Crystal record: NiAuCu3In (P3m1)

This crystal was built from PdAuCu3In (P3m1; itself made from Cu2In by substitution) by replacing Pd by Ni.

Structure relaxed by r2SCAN in our DFT code. Also run on that structure: RPA@r2SCAN (VASP). Relaxed separately: the hybrid HSE06 (our DFT code) and the machine-learned potential PET-OMat-S.

Computing times, on virtual CPUs of a shared AMD EPYC server
Method | k-points | One run
r2SCAN (our DFT code) | 11×11×8 | 88 s on 1 CPU
r2SCAN (VASP) | 11×11×8 | not given
r2SCAN (our DFT code, second run) | 11×11×8 | 63 s on 1 CPU
HSE06 (our DFT code) | 9×9×7 | 47 s on 8 CPUs
HSEsol (our DFT code) | 9×9×7 | 45 s on 8 CPUs
RPA@r2SCAN (VASP) | n/a | not given
PET-OMat-S | n/a | under 1 s on 1 CPU
PBEsol+DMFT (w2dynamics) | 12×12×8 | not given
One run is the wall time to compute the 6-atom cell from scratch, at fixed geometry with those k-points, plus any analysis of its bands, orbitals and charges, which differs between methods. The RPA's time for a cell covers about twenty starts of its program, on the primitive cell and several k-meshes, which count as one run. DMFT's k-points and times are for primitive cells, which can have fewer atoms, and one run covers its bands and all the iterations of its loop.

A machine-learned potential finds that this structure, once disturbed, distorts and gains at least 42 meV per atom. The properties listed below are for a state with no moment on Ni. The RPA's numerical error is about 5 meV per atom in a crystal with a clear gap and 15 in one without, or at times three times that, so it doesn't resolve smaller differences. Its formation energies count from magnetic elements whose own energies can be 0.1 to 0.2 eV per atom off. HSE06 tends to make a metal's bands too wide and its moments too large, so a GGA is often nearer to measurement. The density of states is a broadened average over interpolated bands, and can be 20% or more from the value at the Fermi level itself.

Trigonal, P3m1 (No. 156), with a = 4.259 Å, c = 5.282 Å
Cu 1a (0, 0, 0.022), 1c (2/3, 1/3, 0.328), 1b (1/3, 2/3, 0.650)
Ni 1b (1/3, 2/3, 0.155)
In 1c (2/3, 1/3, 0.845)
Au 1a (0, 0, 0.500)

Formation energy (eV/atom): r2SCAN gives 0.028, HSE06 gives 0.000, RPA@r2SCAN gives −0.010, PET-OMat-S gives 0.022
Volume per atom (Å³): r2SCAN gives 13.83, HSE06 gives 14.15, PET-OMat-S gives 14.23
Density of states at E_F (states/eV per atom): r2SCAN gives 0.41, HSE06 gives 0.31

It has no band gap in r2SCAN. It has none in HSE06 or HSEsol either. Dynamical mean-field theory (PBEsol+DMFT in w2dynamics; U = 8.5 eV and J = 0.93 eV on Ni d) describes the paramagnet at 600 K. Such results depend on U and J. The paramagnet is a Fermi liquid. It has a mass enhancement of 1.4 and no large unscreened d moment.

At 0 K, PET-OMat-S finds almost no stiffness against one strain. In r2SCAN it is unstable against its elements.